Relaxed structures: InGa2AlSb4

Biaxial strain was applied to InGa2AlSb4 in the (11-20) plane. Positive strain is tensile. The atoms and the rest of the lattice relaxed, so that the only stress is the imposed one.

InGa2AlSb4 (R3m), relaxed in PBE (VASP):
{"group": "R3m", "cell": {"a": 4.475, "c": 43.834}, "sites": [["Al", "3a", 0, 0, 0.5001], ["Ga", "3a", 0, 0, 0.248], ["Ga", "3a", 0, 0, 0.7521], ["In", "3a", 0, 0, 0.9996], ["Sb", "3a", 0, 0, 0.1864], ["Sb", "3a", 0, 0, 0.4385], ["Sb", "3a", 0, 0, 0.6909], ["Sb", "3a", 0, 0, 0.9344]]}

InGa2AlSb4 (R3m), -1% biaxial strain in the (11-20) plane, relaxed in PBE (VASP):
{"group": "Cm", "cell": {"a": 7.674, "b": 4.505, "c": 14.69, "beta": 100.03}, "sites": [["Al", "2a", 0.499, 0, 0.4993], ["Ga", "2a", 0.2466, 0, 0.7432], ["Ga", "2a", 0.2513, 0.5, 0.2556], ["In", "2a", 0.4993, 0.5, 0.001], ["Sb", "2a", 0.0619, 0.5, 0.6849], ["Sb", "2a", 0.0667, 0, 0.1973], ["Sb", "2a", 0.3105, 0, 0.9275], ["Sb", "2a", 0.3146, 0.5, 0.4412]]}

InGa2AlSb4 (R3m), +1% biaxial strain in the (11-20) plane, relaxed in PBE (VASP):
{"group": "Cm", "cell": {"a": 7.829, "b": 4.448, "c": 14.987, "beta": 100.03}, "sites": [["Al", "2a", 0.4993, 0, 0.5], ["Ga", "2a", 0.2476, 0, 0.7438], ["Ga", "2a", 0.2511, 0.5, 0.2562], ["In", "2a", 0.4983, 0.5, 0.9985], ["Sb", "2a", 0.1872, 0, 0.5595], ["Sb", "2a", 0.1922, 0.5, 0.073], ["Sb", "2a", 0.4355, 0.5, 0.8033], ["Sb", "2a", 0.4389, 0, 0.3157]]}

InGa2AlSb4 (R3m), +2% biaxial strain in the (11-20) plane, relaxed in PBE (VASP):
{"group": "Cm", "cell": {"a": 7.907, "b": 4.425, "c": 15.135, "beta": 100.03}, "sites": [["Al", "2a", 0.0014, 0.5, 0.5002], ["Ga", "2a", 0.2494, 0, 0.7441], ["Ga", "2a", 0.2529, 0.5, 0.2565], ["In", "2a", 0.0028, 0, 0.0017], ["Sb", "2a", 0.0604, 0.5, 0.684], ["Sb", "2a", 0.0639, 0, 0.1964], ["Sb", "2a", 0.3071, 0, 0.9268], ["Sb", "2a", 0.3122, 0.5, 0.4403]]}

InGa2AlSb4 (R3m), +2% biaxial strain in the (11-20) plane, other dimensions held, relaxed in PBE (VASP):
{"group": "Cm", "cell": {"a": 7.907, "b": 4.475, "c": 15.135, "beta": 100.03}, "sites": [["Al", "2a", 0.4991, 0, 0.4999], ["Ga", "2a", 0.2474, 0, 0.7437], ["Ga", "2a", 0.2511, 0.5, 0.256], ["In", "2a", 0.4982, 0.5, 0.9987], ["Sb", "2a", 0.1872, 0, 0.5595], ["Sb", "2a", 0.1924, 0.5, 0.0729], ["Sb", "2a", 0.4355, 0.5, 0.8035], ["Sb", "2a", 0.4392, 0, 0.3158]]}
